Crystal record: TiSn3S4Te2Se2 (Cm)

TiSn3S4Te2Se2 was derived from TiSn3S4Te4 (R3m; itself made from SnS2 by substitution) by replacing 50% of the Te by Se in an ordered pattern.

Method
Structure relaxed by PBEsol in the program GPAW. Also run on that structure: r2SCAN (VASP). Relaxed separately: the machine-learned potential PET-OMat-S.

Computing times, on virtual CPUs of a shared server
Method | k-points | One run
PBEsol (GPAW) | 5×5×5 | 2.9 min on 8 CPUs
r2SCAN (VASP) | 5×5×5 | not given
HSEsol (VASP) | 3×3×3 | not given
PET-OMat-S | n/a | under 1 s on 1 CPU
One run is the wall time to compute the 12-atom cell from scratch, at fixed geometry with those k-points, plus any analysis of its bands, orbitals and charges, which differs between methods.

The density of states is a broadened average over interpolated bands, and can be 20% or more from the value at the Fermi level itself. The formation energy's elemental references include the S8 molecule.

Structure
The crystal is monoclinic (Cm). Its primitive cell in POSCAR format:
TiSn3S4Te2Se2
1.0
-3.5908 -2.0731 -5.9028
0.0267 4.5839 -6.0811
3.9831 -2.2688 -6.0811
S Ti Sn Se Te
4 1 3 2 2
Direct
0.5988 0.6047 0.1568
0.637 0.6142 0.6142
0.5988 0.1568 0.6047
0.1273 0.622 0.622
0.3565 0.4033 0.4033
0.3827 0.3895 0.8539
0.3827 0.8539 0.3895
0.8714 0.372 0.372
0.1371 0.1424 0.6108
0.1371 0.6108 0.1424
0.1034 0.0991 0.0991
0.667 0.1313 0.1313

Stability
At 0 K, PET-OMat-S finds no imaginary vibration at the zone centre. Its PBEsol energy of mixing from TiSn3S4Te4 and TiSn3S4Se4 in the R3m structure is −11 meV/atom.

Properties
Formation energy (eV/atom): PBEsol gives −0.504, PET-OMat-S gives −0.479
Volume per atom (Å³): PBEsol gives 25.64, PET-OMat-S gives 27.40
Bulk modulus (GPa): PET-OMat-S gives 28
Density of states within 0.4 eV of E_F (states/eV per atom): PBEsol gives 0.30, r2SCAN gives 0.24

It has no band gap in PBEsol.